Computed properties of Cs2CdGeTe4 (I-42m)

The starting structure is a calculated one, made by putting other elements into a structure from the Materials Project or the Crystallography Open Database and relaxing it with the learned potential PET-OMat.

We optimised the atoms and lattice with plane-wave HSE06 in our DFT code, keeping the symmetry. We then ran the hybrid HISS+SOC (our DFT code) on the result. For comparison we relaxed it with r2SCAN (our DFT code) and the machine-learned potential PET-MAD-S 1.6.

Computing times, on virtual CPUs of a shared AMD EPYC server
Method | k-points | One run
HSE06 (our DFT code) | 4×4×4 | 89 s on 4 CPUs
HSE06 (VASP) | 2×2×2 | not given
r2SCAN (our DFT code) | 4×4×4 | 74 s on 1 CPU
TM (VASP) | 4×4×4 | not given
r2SCAN+D3(BJ) (our DFT code) | 4×4×4 | 39 s on 1 CPU
HISS+SOC (our DFT code) | 2×2×2 | 2.9 min on 2 CPUs
PET-MAD-S 1.6 | n/a | under 1 s on 1 CPU
One run is the wall time to compute the 8-atom cell from scratch, at fixed geometry with those k-points, plus any analysis of its bands, orbitals and charges, which differs between methods. Semilocal runs correct the energies, forces and stresses of HSE06 (VASP) and HISS+SOC (our DFT code) for a coarse k-mesh, and a single run's time leaves them out.

HISS is a doubly range-separated hybrid on PBE, with exact exchange only at middle range.

The crystal is tetragonal, I-42m (No. 121), with a = 9.244 Å, c = 7.470 Å. Its sites are Ge 2b (0, 0, 1/2); Cd 2a (0, 0, 0); Te 8i (0.346, 0.346, 0.222); Cs 4c (0, 1/2, 0). Cd has 4 Te at 2.89 Å; Ge has 4 Te at 2.61 Å.

Property | Method and value
Band gap (eV) | HSE06 gives 1.62, r2SCAN gives 1.09, HISS+SOC gives 1.52
Formation energy (eV/atom) | HSE06 gives −0.723, r2SCAN gives −0.761, PET-MAD-S 1.6 gives −0.786
Volume per atom (Å³) | HSE06 gives 39.90, r2SCAN gives 39.45, PET-MAD-S 1.6 gives 39.10
Bulk modulus (GPa) | PET-MAD-S 1.6 gives 17
Harmonic-mean electron mass (m_e) | r2SCAN gives 0.442, HISS+SOC gives 0.432
Harmonic-mean hole mass (m_e) | r2SCAN gives 0.57, HISS+SOC gives 0.49
Shear modulus (GPa) | PET-MAD-S 1.6 gives 9
Debye temperature from elasticity (K) | PET-MAD-S 1.6 gives 128

In HSE06 the gap is indirect; the valence edge is mainly Te p; the conduction edge is mainly Te p and Ge s. PBEsol in our DFT code disagrees on the band gap, giving 0.59 eV.

At 0 K, PBEsol in our DFT code finds no imaginary vibration at the zone centre.